Crystal record: RhCu2Al4 (C2/m)

RhCu2Al4 was built from CoCu2Al4 (C2/m; itself made from Al by substitution) by replacing Co by Rh.

r2SCAN: meta-GGA DFT (our DFT code), gave the structure
HSE06: hybrid DFT (our DFT code), relaxed for itself
PET-OMat-S: machine-learned potential, relaxed for itself
LDA: plane-wave DFT (our DFT code), relaxed for itself

Computing times, on virtual CPUs of a shared AMD EPYC server
Method | k-points | One run
r2SCAN (our DFT code) | 15×15×5 | 2 min on 1 CPU
r2SCAN (GPAW) | 15×15×5 | not given
LDA (our DFT code) | 15×15×5 | 48 s on 1 CPU
MS0 (VASP) | 15×15×5 | not given
r2SCAN+rVV10 (our DFT code) | 15×15×5 | 74 s on 1 CPU
HSE06 (our DFT code) | 12×12×4 | 58 s on 6 CPUs
PET-OMat-S | n/a | under 1 s on 1 CPU
One run is the wall time to compute the 7-atom cell from scratch, at fixed geometry with those k-points, plus any analysis of its bands, orbitals and charges, which differs between methods.

HSE06 tends to make a metal's bands too wide and its moments too large, so a GGA is often nearer to measurement. The density of states is a broadened average over interpolated bands, and can be 20% or more from the value at the Fermi level itself.

The crystal is monoclinic (C2/m). Its primitive cell in JSON:
{"lattice_angstrom": [[-1.4267, -4.1947, -0.0187], [1.4267, -4.1947, -0.0187], [0.0, 0.4773, 8.0652]], "species": ["Al", "Al", "Al", "Al", "Rh", "Cu", "Cu"], "fractional": [[0.7094, 0.7094, 0.8613], [0.2906, 0.2906, 0.1387], [0.8605, 0.8605, 0.4249], [0.1395, 0.1395, 0.5751], [0.0, 0.0, 0.0], [0.4226, 0.4226, 0.7081], [0.5774, 0.5774, 0.2919]]}

At 0 K, PET-OMat-S finds no imaginary vibration in a supercell of 28 atoms.

Property | r2SCAN | HSE06 | PET-OMat-S | LDA
Formation energy (eV/atom) | −0.296 | −0.337 | −0.295 | −0.283
Volume per atom (Å³) | 13.79 | 14.06 | 14.14 | 13.36
Bulk modulus (GPa) | n/a | n/a | 114 | n/a
Density of states at E_F (states/eV per atom) | 0.32 | 0.26 | n/a | 0.34

It has no band gap in r2SCAN. It has none in HSE06 either.